Relaxed structures: TiReSi

A uniaxial stress strained TiReSi along [0001]. Positive strain is tensile. Indices refer to the conventional cell of the ordered crystal (P-62m). The atoms and the rest of the lattice relaxed, so that the only stress is the imposed one.

TiReSi (P-62m), relaxed in PBE (our DFT code):
{"group": "P-62m", "cell": {"a": 6.811, "c": 3.243}, "sites": [["Re", "3f", 0, 0.2625, 0], ["Si", "1b", 0, 0, 0.5], ["Si", "2c", "1/3", "2/3", 0], ["Ti", "3g", 0, 0.5971, 0.5]]}

TiReSi (P-62m), relaxed in optB88-vdW (VASP):
{"group": "P-62m", "cell": {"a": 6.816, "c": 3.25}, "sites": [["Re", "3f", 0, 0.2633, 0], ["Si", "1b", 0, 0, 0.5], ["Si", "2c", "1/3", "2/3", 0], ["Ti", "3g", 0, 0.5963, 0.5]]}

TiReSi (P-62m), +1% uniaxial strain along [0001], relaxed in PBE (our DFT code):
{"group": "P-62m", "cell": {"a": 6.795, "c": 3.275}, "sites": [["Re", "3f", 0, 0.2618, 0], ["Si", "1b", 0, 0, 0.5], ["Si", "2c", "1/3", "2/3", 0], ["Ti", "3g", 0, 0.5963, 0.5]]}

TiReSi (P-62m), +1% uniaxial strain along [0001], relaxed in optB88-vdW (VASP):
{"group": "P-62m", "cell": {"a": 6.8, "c": 3.283}, "sites": [["Re", "3f", 0, 0.2626, 0], ["Si", "1b", 0, 0, 0.5], ["Si", "2c", "1/3", "2/3", 0], ["Ti", "3g", 0, 0.5955, 0.5]]}

TiReSi (P-62m), +1% uniaxial strain along [0001], relaxed in r2SCAN (our DFT code):
{"group": "P-62m", "cell": {"a": 6.76, "c": 3.262}, "sites": [["Re", "3f", 0, 0.2616, 0], ["Si", "1b", 0, 0, 0.5], ["Si", "2c", "1/3", "2/3", 0], ["Ti", "3g", 0, 0.5964, 0.5]]}

TiReSi (P-62m), +2% uniaxial strain along [0001], relaxed in PBE (our DFT code):
{"group": "P-62m", "cell": {"a": 6.778, "c": 3.308}, "sites": [["Re", "3f", 0, 0.2611, 0], ["Si", "1b", 0, 0, 0.5], ["Si", "2c", "1/3", "2/3", 0], ["Ti", "3g", 0, 0.5955, 0.5]]}

TiReSi (P-62m), +2% uniaxial strain along [0001], relaxed in optB88-vdW (VASP):
{"group": "P-62m", "cell": {"a": 6.783, "c": 3.315}, "sites": [["Re", "3f", 0, 0.2619, 0], ["Si", "1b", 0, 0, 0.5], ["Si", "2c", "1/3", "2/3", 0], ["Ti", "3g", 0, 0.5948, 0.5]]}

TiReSi (P-62m), +2% uniaxial strain along [0001], relaxed in r2SCAN (our DFT code):
{"group": "P-62m", "cell": {"a": 6.745, "c": 3.294}, "sites": [["Re", "3f", 0, 0.2609, 0], ["Si", "1b", 0, 0, 0.5], ["Si", "2c", "1/3", "2/3", 0], ["Ti", "3g", 0, 0.5956, 0.5]]}

TiReSi (P-62m), +3% uniaxial strain along [0001], relaxed in PBE (our DFT code):
{"group": "P-62m", "cell": {"a": 6.762, "c": 3.34}, "sites": [["Re", "3f", 0, 0.2605, 0], ["Si", "1b", 0, 0, 0.5], ["Si", "2c", "1/3", "2/3", 0], ["Ti", "3g", 0, 0.5947, 0.5]]}

TiReSi (P-62m), +3% uniaxial strain along [0001], relaxed in optB88-vdW (VASP):
{"group": "P-62m", "cell": {"a": 6.767, "c": 3.348}, "sites": [["Re", "3f", 0, 0.2613, 0], ["Si", "1b", 0, 0, 0.5], ["Si", "2c", "1/3", "2/3", 0], ["Ti", "3g", 0, 0.594, 0.5]]}

TiReSi (P-62m), +3% uniaxial strain along [0001], relaxed in r2SCAN (our DFT code):
{"group": "P-62m", "cell": {"a": 6.729, "c": 3.326}, "sites": [["Re", "3f", 0, 0.2603, 0], ["Si", "1b", 0, 0, 0.5], ["Si", "2c", "1/3", "2/3", 0], ["Ti", "3g", 0, 0.5949, 0.5]]}

TiReSi (P-62m), +3% uniaxial strain along [0001], other dimensions held, relaxed in PBE (our DFT code):
{"group": "P-62m", "cell": {"a": 6.811, "c": 3.34}, "sites": [["Re", "3f", 0, 0.2607, 0], ["Si", "1b", 0, 0, 0.5], ["Si", "2c", "1/3", "2/3", 0], ["Ti", "3g", 0, 0.5951, 0.5]]}

TiReSi (P-62m), +3% uniaxial strain along [0001], other dimensions held, relaxed in optB88-vdW (VASP):
{"group": "P-62m", "cell": {"a": 6.816, "c": 3.348}, "sites": [["Re", "3f", 0, 0.2615, 0], ["Si", "1b", 0, 0, 0.5], ["Si", "2c", "1/3", "2/3", 0], ["Ti", "3g", 0, 0.5944, 0.5]]}

TiReSi (P-62m), +3% uniaxial strain along [0001], other dimensions held, relaxed in r2SCAN (our DFT code):
{"group": "P-62m", "cell": {"a": 6.776, "c": 3.326}, "sites": [["Re", "3f", 0, 0.2605, 0], ["Si", "1b", 0, 0, 0.5], ["Si", "2c", "1/3", "2/3", 0], ["Ti", "3g", 0, 0.5953, 0.5]]}
